Crystal record: Cd2Zn2Te3Se (Fmm2)

Cd2Zn2Te3Se was derived from CdZnTe2 (P-4m2; itself made from CdTe by substitution) by replacing 25% of the Te by Se in an ordered pattern.

Method
The geometry is from PBE (VASP, 450 eV cutoff) under symmetry constraints. Single-point runs followed with the hybrid HSE06 (VASP). Values from the machine-learned potential MACE-MPA-0+D3(BJ) follow a separate relaxation.

Computing times, on virtual CPUs of a shared server
Method | k-points | One run
PBE (VASP) | 4×4×4 | 1.7 min on 1 CPU
HSE06 (VASP) | 2×2×2 | 4.4 min on 1 CPU
MACE-MPA-0+D3(BJ) | n/a | under 1 s on 1 CPU
One run is the wall time to compute the 8-atom cell from scratch, at fixed geometry with those k-points, plus any analysis of its bands, orbitals and charges, which differs between methods.

Spin-orbit coupling is left out of the properties listed below, though the crystal holds Te.

Structure
The crystal is orthorhombic, Fmm2 (No. 42), with a = 8.846 Å, b = 8.888 Å, c = 12.666 Å. Its sites are Zn 8d (0.262, 0, 0.0039); Cd 8c (0, 0.261, 0.2455); Se 4a (0, 0, 0.6143); Te 4a (0, 0, 0.1155), 8b (1/4, 1/4, 0.3857). Zn has 1 Se at 2.53 and 3 Te at 2.68 to 2.71 Å; Cd has 1 Se at 2.70 and 3 Te at 2.84 Å.

Properties
Property | Method and value
Band gap (eV) | PBE gives 0.63, HSE06 gives 1.51
Formation energy (eV/atom) | PBE gives −0.492, MACE-MPA-0+D3(BJ) gives −0.420
Volume per atom (Å³) | PBE gives 31.12, MACE-MPA-0+D3(BJ) gives 30.07
Bulk modulus (GPa) | MACE-MPA-0+D3(BJ) gives 48
Harmonic-mean electron mass (m_e) | PBE gives 0.062
Harmonic-mean hole mass (m_e) | PBE gives 0.15

In PBE the gap is direct in this ordered cell; the valence edge is mainly Te p; the conduction edge is mainly Zn s, Te s and Cd s.

Stability
At 0 K, PBE finds no imaginary vibration at the zone centre. Its PBE energy of mixing from CdZnTe2 and CdZnSe2 in the P-4m2 structure is +8 meV/atom.